Ag2NiSn (F-43m)

This crystal was built from Cu2NiSn (F-43m; itself made from Cu3Sn by substitution) by replacing Cu by Ag.

GPAW relaxed the cell in PBEsol, with GPAW's PBE PAW data sets, plane waves to 650 eV, Gaussian smearing of 0.1 eV. A copy was also relaxed with the machine-learned potential MACE-MPA-0, r2SCAN (VASP) and LDA (VASP).

Computing times, on virtual CPUs of a shared server
Method | k-points | One run
PBEsol (GPAW) | 12×12×12 | 63 s on 4 CPUs
LDA (VASP) | 12×12×12 | not given
r2SCAN (VASP) | 12×12×12 | not given
MACE-MPA-0 | n/a | under 1 s on 1 CPU
One run is the wall time to compute the 4-atom cell from scratch, at fixed geometry with those k-points, plus any analysis of its bands, orbitals and charges, which differs between methods.

A machine-learned potential finds that this structure, once disturbed, distorts and gains at least 8 meV per atom. The properties listed below are for a state with no moment on Ni. The Fermi velocity is from interpolated bands, which at times puts it 10 to 20% too low. The density of states is a broadened average over interpolated bands, and can be 20% or more from the value at the Fermi level itself.

data_Ag2NiSn
_symmetry_space_group_name_H-M 'F-43m'
_symmetry_Int_Tables_number 216
_cell_length_a 6.367
_cell_length_b 6.367
_cell_length_c 6.367
_cell_angle_alpha 90
_cell_angle_beta 90
_cell_angle_gamma 90
loop_
_atom_site_label
_atom_site_fract_x
_atom_site_fract_y
_atom_site_fract_z
Ni1 0.25 0.25 0.25
Ag1 0 0 0.5
Ag2 0.25 0.25 0.75
Sn1 0 0 0

Property | PBEsol | MACE-MPA-0 | r2SCAN | LDA
Formation energy (eV/atom) | 0.025 | 0.050 | n/a | 0.017
Volume per atom (Å³) | 16.13 | 17.08 | 16.54 | 15.64
Bulk modulus (GPa) | n/a | 99 | n/a | n/a
Density of states at E_F (states/eV per atom) | 0.42 | n/a | 0.41 | 0.40
Mean Fermi velocity (10⁵ m/s) | 8.0 | n/a | 8.3 | 8.4

It has no band gap in PBEsol.

At 0 K, MACE-MPA-0 finds no imaginary vibration in a supercell of 32 atoms. In PBEsol it is unstable against its elements.